Relaxed structures: ZrSn3S7Se

In ZrSn3S7Se, one S atom in 14 (site 3 of 7) was replaced by As, Br or Bi. All runs used one cell of 24 atoms, in which the atoms and the lattice relaxed.

ZrSn3S7Se (P1), relaxed in r2SCAN+D3(BJ):
24
Lattice="0.0005 7.3558 0.0002 1.6289 3.6779 -6.198 -10.7728 -1.8397 -5.974" pbc="T T T"
S -7.982 3.677 -10.797
S -7.981 7.355 -10.797
Zr -9.945 3.676 -9.071
S -5.341 5.516 -9.052
Zr -9.944 7.354 -9.071
S -5.341 9.194 -9.052
S -8.802 1.838 -7.701
S -8.801 5.516 -7.701
Sn -4.208 3.677 -7.635
Sn -4.208 7.355 -7.635
S -3.078 1.838 -6.242
S -3.077 5.516 -6.242
Sn -10.745 1.839 -5.965
S -6.162 3.678 -5.951
Sn -10.745 5.516 -5.965
S -6.162 7.355 -5.951
Sn -5.022 1.839 -4.563
Sn -5.022 5.516 -4.563
S -0.31 3.678 -4.47
S -0.31 7.356 -4.47
Se -3.736 0 -3.108
Se -3.736 3.677 -3.108
S -1.119 1.839 -1.352
S -1.119 5.517 -1.351

As substituting for S (site 3 of 7) in ZrSn3S7Se (P1), 1 in 14, spin-polarized, relaxed in r2SCAN+D3(BJ):
24
Lattice="-0.0219 7.4101 -0.0057 1.6409 3.7048 -6.207 -10.6351 -1.8175 -5.9072" pbc="T T T"
S -7.864 3.721 -10.755
S -7.833 7.409 -10.793
Zr -9.755 3.845 -8.971
S -5.244 5.582 -9.031
Zr -9.705 7.374 -9.031
S -5.247 9.294 -9.035
S -8.625 1.892 -7.743
Sn -4.107 3.741 -7.613
Sn -4.135 7.441 -7.613
S -8.764 5.591 -7.533
S -2.976 1.9 -6.207
S -2.991 5.597 -6.216
Sn 1.402 3.679 -6.075
Sn -10.576 1.848 -5.959
S -6.062 3.736 -5.932
S -6.079 7.444 -5.932
Sn -4.934 1.887 -4.532
Sn -4.941 5.591 -4.537
S -0.256 7.405 -4.52
As -0.625 3.673 -4.331
Se -3.647 0.035 -3.082
Se -3.668 3.737 -3.071
S -1.078 1.84 -1.418
S -1.119 5.489 -1.416

As substituting for S (site 3 of 7) in ZrSn3S7Se (P1), 1 in 14, spin-polarized, relaxed in rVV10:
24
Lattice="-0.0012 7.5142 -0.0008 1.7249 3.7575 -6.3841 -10.4822 -1.8762 -5.9111" pbc="T T T"
S -7.677 3.647 -10.946
S -7.67 7.62 -10.95
S -5.1 5.623 -9.22
S -5.102 9.413 -9.206
Zr -9.442 3.867 -9.029
Zr -9.439 7.413 -9.038
S -8.385 1.88 -7.77
Sn -3.947 3.761 -7.739
S -8.35 5.639 -7.734
Sn -4.014 7.518 -7.733
S -2.804 1.885 -6.297
S -2.809 5.639 -6.303
Sn 1.184 3.754 -6.223
S -5.955 3.761 -6.004
S -5.981 7.519 -5.985
Sn -10.402 1.876 -5.931
Sn -4.811 1.884 -4.57
Sn -4.818 5.638 -4.573
S -0.172 7.513 -4.599
As -0.745 3.751 -4.389
Se -3.508 0.001 -3.077
Se -3.54 3.762 -3.046
S -1.047 1.907 -1.551
S -1.05 5.598 -1.551

Br substituting for S (site 3 of 7) in ZrSn3S7Se (P1), 1 in 14, relaxed in r2SCAN+D3(BJ):
24
Lattice="0.0006 7.3697 0.0001 1.6405 3.6849 -6.2881 -10.8368 -1.8433 -6.0552" pbc="T T T"
S -8.068 3.651 -10.925
S -8.067 7.402 -10.925
Zr -9.906 3.741 -9.171
Zr -9.906 7.313 -9.171
S -5.39 5.524 -9.145
S -5.392 9.215 -9.138
S -8.705 5.526 -7.851
S -8.876 1.842 -7.834
Sn -4.264 3.683 -7.717
Sn -4.28 7.37 -7.716
S -3.148 1.838 -6.313
S -3.152 5.531 -6.314
Sn -10.628 5.527 -6.188
Sn -10.826 1.842 -6.073
S -6.213 3.682 -5.993
S -6.221 7.371 -5.995
Sn -5.083 1.841 -4.595
Br -0.488 3.685 -4.583
Sn -5.088 5.528 -4.594
S -0.245 7.37 -4.522
Se -3.806 -0.001 -3.136
Se -3.818 3.684 -3.119
S -1.046 1.797 -1.461
S -1.046 5.574 -1.46

Br substituting for S (site 3 of 7) in ZrSn3S7Se (P1), 1 in 14, relaxed in rVV10:
24
Lattice="0.0011 7.5122 0.0003 1.6853 3.7561 -6.41 -10.6758 -1.8798 -6.0539" pbc="T T T"
S -7.851 3.725 -10.996
S -7.85 7.54 -10.995
S -5.301 5.627 -9.268
S -5.305 9.395 -9.259
Zr -9.716 3.817 -9.228
Zr -9.715 7.448 -9.228
S -8.679 1.877 -7.907
S -8.506 5.633 -7.909
Sn -4.148 3.753 -7.805
Sn -4.175 7.512 -7.806
S -3.012 1.869 -6.375
S -3.017 5.64 -6.375
Sn -10.46 5.633 -6.188
S -6.156 7.515 -6.052
S -6.144 3.751 -6.05
Br -0.48 3.757 -4.653
Sn -4.988 1.875 -4.624
Sn -4.997 5.634 -4.623
S -0.241 7.513 -4.577
Se -3.679 -0.003 -3.133
Se -3.698 3.756 -3.104
S -1.058 1.832 -1.517
S -1.057 5.682 -1.517
Sn 0 3.756 -0.019

Bi substituting for S (site 3 of 7) in ZrSn3S7Se (P1), 1 in 14, relaxed in r2SCAN+D3(BJ):
24
Lattice="0.002 7.5273 0.0003 2.05 3.7638 -6.1356 -11.1554 -1.8842 -5.3323" pbc="T T T"
S -7.966 3.631 -10.481
S -7.962 7.654 -10.48
Zr -9.538 3.92 -8.573
Zr -9.538 7.366 -8.573
S -5.248 5.634 -8.473
S -5.255 9.42 -8.459
S -8.79 1.879 -7.266
S -8.622 5.643 -7.177
Sn -4.243 3.762 -6.971
Sn -4.288 7.528 -6.989
Sn 1.609 3.763 -6.174
Sn -10.957 1.879 -5.751
S -3.19 1.852 -5.514
S -3.197 5.673 -5.517
S -6.244 3.757 -5.347
S -6.258 7.533 -5.337
S 0.377 7.528 -4.798
Bi -1.101 3.764 -4.133
Sn -5.209 1.881 -3.883
Sn -5.221 5.645 -3.886
Se -4.043 -0.003 -2.332
S -0.722 1.979 -2.256
Se -4.071 3.765 -2.317
S -0.72 5.549 -2.256

Bi substituting for S (site 3 of 7) in ZrSn3S7Se (P1), 1 in 14, relaxed in rVV10:
24
Lattice="0.005 7.7227 -0.0004 2.0616 3.8629 -6.2596 -10.9874 -1.9372 -5.3649" pbc="T T T"
S -7.789 3.7 -10.585
S -7.777 7.871 -10.58
S -5.186 5.76 -8.651
Zr -9.347 4.043 -8.645
Zr -9.343 7.531 -8.644
S -5.197 9.683 -8.632
S -8.591 1.925 -7.413
S -8.42 5.785 -7.233
Sn -4.165 3.856 -7.104
Sn -4.234 7.722 -7.141
Sn 1.573 3.861 -6.308
Sn -10.77 1.925 -5.753
S -3.058 1.916 -5.613
S -3.067 5.801 -5.618
S -6.174 3.847 -5.413
S -6.185 7.732 -5.405
S 0.38 7.728 -4.822
Bi -1.209 3.861 -4.194
Sn -5.097 1.927 -3.933
Sn -5.115 5.789 -3.938
Se -3.907 -0.007 -2.349
S -0.709 2.024 -2.289
Se -3.941 3.86 -2.309
S -0.707 5.702 -2.292
